Relaxed structures: HgSiO3

In HgSiO3, every Hg atom was replaced by Zn or Cd. Each began in the structure of HgSiO3, and the atoms and the lattice relaxed within its symmetry.

HgSiO3 (C2/m), unstable to distortion according to a learned potential, relaxed in PBE+D3(BJ) (VASP):
{"group": "C2/m", "cell": {"a": 14.102, "b": 2.954, "c": 6.186, "beta": 93.74}, "sites": [["Hg", "4i", 0.1691, 0.5, 0.2813], ["O", "4i", 0.0293, 0.5, 0.7434], ["O", "4i", 0.1456, 0, 0.0061], ["O", "4i", 0.1652, 0, 0.5783], ["Si", "4i", 0.0896, 0, 0.7701]]}

ZnSiO3 (C2/m), relaxed in PBE+D3(BJ) (VASP):
{"group": "C2/m", "cell": {"a": 13.199, "b": 2.899, "c": 5.612, "beta": 98.88}, "sites": [["O", "4i", 0.0269, 0.5, 0.7506], ["O", "4i", 0.1504, 0, 0.0673], ["O", "4i", 0.169, 0, 0.5838], ["Si", "4i", 0.0935, 0, 0.7914], ["Zn", "4i", 0.1669, 0.5, 0.3117]]}

CdSiO3 (C2/m), relaxed in PBE+D3(BJ) (VASP):
{"group": "C2/m", "cell": {"a": 13.548, "b": 2.978, "c": 6.055, "beta": 96.28}, "sites": [["Cd", "4i", 0.1628, 0.5, 0.2969], ["O", "4i", 0.0261, 0.5, 0.7445], ["O", "4i", 0.1441, 0, 0.0291], ["O", "4i", 0.1657, 0, 0.5875], ["Si", "4i", 0.0898, 0, 0.7804]]}

CdSiO3 (C2/m), held on the lattice of HgSiO3, relaxed in PBE+D3(BJ) (VASP):
{"group": "C2/m", "cell": {"a": 14.103, "b": 2.954, "c": 6.186, "beta": 93.74}, "sites": [["Cd", "4i", 0.166, 0.5, 0.2989], ["O", "4i", 0.0328, 0.5, 0.7527], ["O", "4i", 0.1436, 0, 0.031], ["O", "4i", 0.1693, 0, 0.5933], ["Si", "4i", 0.094, 0, 0.7877]]}
